Relaxed structures: B2Br3I3

In B2Br3I3 at 3 GPa, every B atom was replaced by Al, P, Ga or In. Each began in the structure of B2Br3I3, and the atoms and the lattice relaxed at 3 GPa within its symmetry.

B2Br3I3 (P-6), at 3 GPa, relaxed in r2SCAN+D3(BJ) (VASP):
{"group": "P-6", "cell": {"a": 6.456, "c": 6.39}, "sites": [["B", "1a", 0, 0, 0], ["B", "1d", "1/3", "2/3", 0.5], ["Br", "3k", 0.0325, 0.6526, 0.5], ["I", "3j", 0.3315, 0.0143, 0]]}

B2Br3I3 (P-6), at 3 GPa, relaxed in rev-vdW-DF2 (VASP):
{"group": "P-6", "cell": {"a": 6.422, "c": 6.333}, "sites": [["B", "1a", 0, 0, 0], ["B", "1d", "1/3", "2/3", 0.5], ["Br", "3k", 0.0298, 0.6542, 0.5], ["I", "3j", 0.3348, 0.0139, 0]]}

B2Br3I3 (P-6), at 3 GPa, relaxed in PBEsol+D3(BJ) (GPAW):
{"group": "P-6", "cell": {"a": 6.299, "c": 6.146}, "sites": [["B", "1a", 0, 0, 0], ["B", "1d", "1/3", "2/3", 0.5], ["Br", "3k", 0.0257, 0.6544, 0.5], ["I", "3j", 0.3396, 0.0143, 0]]}

B2Br3I3 (P-6), at 3 GPa, relaxed in SCAN+rVV10 (VASP):
{"group": "P-6", "cell": {"a": 6.45, "c": 6.367}, "sites": [["B", "1a", 0, 0, 0], ["B", "1d", "1/3", "2/3", 0.5], ["Br", "3k", 0.0327, 0.653, 0.5], ["I", "3j", 0.3322, 0.0151, 0]]}

B2Br3I3 (P-6), at 3 GPa, relaxed in LDA (SIESTA):
{"group": "P-6", "cell": {"a": 6.337, "c": 6.189}, "sites": [["B", "1a", 0, 0, 0], ["B", "1d", "1/3", "2/3", 0.5], ["Br", "3k", 0.0247, 0.6523, 0.5], ["I", "3j", 0.3379, 0.0132, 0]]}

Al2Br3I3 (P-6), at 3 GPa, relaxed in r2SCAN+D3(BJ) (VASP):
{"group": "P-6", "cell": {"a": 6.791, "c": 6.348}, "sites": [["Al", "1a", 0, 0, 0], ["Al", "1d", "1/3", "2/3", 0.5], ["Br", "3k", 0.0055, 0.6706, 0.5], ["I", "3j", 0.3611, 0.0056, 0]]}

Al2Br3I3 (P-6), at 3 GPa, relaxed in rev-vdW-DF2 (VASP):
{"group": "P-6", "cell": {"a": 6.762, "c": 6.275}, "sites": [["Al", "1a", 0, 0, 0], ["Al", "1d", "1/3", "2/3", 0.5], ["Br", "3k", 0.0011, 0.6724, 0.5], ["I", "3j", 0.3658, 0.0049, 0]]}

Al2Br3I3 (P-6), at 3 GPa, relaxed in SCAN+rVV10 (VASP):
{"group": "P-6", "cell": {"a": 6.789, "c": 6.338}, "sites": [["Al", "1a", 0, 0, 0], ["Al", "1d", "1/3", "2/3", 0.5], ["Br", "3k", 0.0053, 0.6702, 0.5], ["I", "3j", 0.3617, 0.006, 0]]}

Al2Br3I3 (P-6), at 3 GPa, relaxed in LDA (SIESTA):
{"group": "P-6", "cell": {"a": 6.651, "c": 6.041}, "sites": [["Al", "1a", 0, 0, 0], ["Al", "1d", "1/3", "2/3", 0.5], ["Br", "3k", 0.3184, 0.3171, 0.5], ["I", "3j", 0.3713, 0.0035, 0]]}

P2Br3I3 (P-6), at 3 GPa, relaxed in r2SCAN+D3(BJ) (VASP):
{"group": "P-6", "cell": {"a": 6.619, "c": 6.154}, "sites": [["Br", "3k", 0.3234, 0.3009, 0.5], ["I", "3j", 0.004, 0.373, 0], ["P", "1a", 0, 0, 0], ["P", "1d", "1/3", "2/3", 0.5]]}

P2Br3I3 (P-6), at 3 GPa, relaxed in rev-vdW-DF2 (VASP):
{"group": "P-6", "cell": {"a": 6.604, "c": 6.046}, "sites": [["Br", "3k", 0.322, 0.2949, 0.5], ["I", "3j", 0.0034, 0.3817, 0], ["P", "1a", 0, 0, 0], ["P", "1d", "1/3", "2/3", 0.5]]}

P2Br3I3 (P-6), at 3 GPa, relaxed in SCAN+rVV10 (VASP):
{"group": "P-6", "cell": {"a": 6.612, "c": 6.145}, "sites": [["Br", "3k", 0.3231, 0.2991, 0.5], ["I", "3j", 0.0053, 0.3737, 0], ["P", "1a", 0, 0, 0], ["P", "1d", "1/3", "2/3", 0.5]]}

P2Br3I3 (P-6), at 3 GPa, relaxed in LDA (SIESTA):
{"group": "P-6", "cell": {"a": 6.519, "c": 5.822}, "sites": [["Br", "3k", 0.316, 0.287, 0.5], ["I", "3j", 0.0034, 0.3886, 0], ["P", "1a", 0, 0, 0], ["P", "1d", "1/3", "2/3", 0.5]]}

Ga2Br3I3 (P-6), at 3 GPa, relaxed in r2SCAN+D3(BJ) (VASP):
{"group": "P-6", "cell": {"a": 6.778, "c": 6.336}, "sites": [["Br", "3k", 0.0018, 0.6725, 0.5], ["Ga", "1a", 0, 0, 0], ["Ga", "1d", "1/3", "2/3", 0.5], ["I", "3j", 0.364, 0.0062, 0]]}

Ga2Br3I3 (P-6), at 3 GPa, relaxed in rev-vdW-DF2 (VASP):
{"group": "P-6", "cell": {"a": 6.753, "c": 6.284}, "sites": [["Br", "3k", 0.3257, 0.323, 0.5], ["Ga", "1a", 0, 0, 0], ["Ga", "1d", "1/3", "2/3", 0.5], ["I", "3j", 0.3692, 0.0058, 0]]}

Ga2Br3I3 (P-6), at 3 GPa, relaxed in SCAN+rVV10 (VASP):
{"group": "P-6", "cell": {"a": 6.774, "c": 6.31}, "sites": [["Br", "3k", 0.0009, 0.6723, 0.5], ["Ga", "1a", 0, 0, 0], ["Ga", "1d", "1/3", "2/3", 0.5], ["I", "3j", 0.3648, 0.0062, 0]]}

Ga2Br3I3 (P-6), at 3 GPa, relaxed in LDA (SIESTA):
{"group": "P-6", "cell": {"a": 6.645, "c": 6.093}, "sites": [["Br", "3k", 0.3175, 0.3135, 0.5], ["Ga", "1a", 0, 0, 0], ["Ga", "1d", "1/3", "2/3", 0.5], ["I", "3j", 0.3744, 0.0057, 0]]}

In2Br3I3 (P-6), at 3 GPa, relaxed in r2SCAN+D3(BJ) (VASP):
{"group": "P-6", "cell": {"a": 6.988, "c": 6.01}, "sites": [["Br", "3k", 0.3041, 0.2964, 0.5], ["I", "3j", 0.3805, 0.0004, 0], ["In", "1a", 0, 0, 0], ["In", "1d", "1/3", "2/3", 0.5]]}

In2Br3I3 (P-6), at 3 GPa, relaxed in rev-vdW-DF2 (VASP):
{"group": "P-6", "cell": {"a": 6.971, "c": 5.935}, "sites": [["Br", "3k", 0.3018, 0.2894, 0.5], ["I", "3j", 0.0007, 0.3861, 0], ["In", "1a", 0, 0, 0], ["In", "1d", "1/3", "2/3", 0.5]]}

In2Br3I3 (P-6), at 3 GPa, relaxed in PBEsol+D3(BJ) (GPAW):
{"group": "P-6", "cell": {"a": 6.829, "c": 5.653}, "sites": [["Br", "3k", 0.2942, 0.2803, 0.5], ["I", "3j", 0.0019, 0.3924, 0], ["In", "1a", 0, 0, 0], ["In", "1d", "1/3", "2/3", 0.5]]}

In2Br3I3 (P-6), at 3 GPa, relaxed in SCAN+rVV10 (VASP):
{"group": "P-6", "cell": {"a": 6.979, "c": 6.012}, "sites": [["Br", "3k", 0.303, 0.2959, 0.5], ["I", "3j", 0.3808, 0.0008, 0], ["In", "1a", 0, 0, 0], ["In", "1d", "1/3", "2/3", 0.5]]}

In2Br3I3 (P-6), at 3 GPa, relaxed in LDA (SIESTA):
{"group": "P-6", "cell": {"a": 6.886, "c": 5.71}, "sites": [["Br", "3k", 0.2904, 0.2795, 0.5], ["I", "3j", 0.0002, 0.3908, 0], ["In", "1a", 0, 0, 0], ["In", "1d", "1/3", "2/3", 0.5]]}
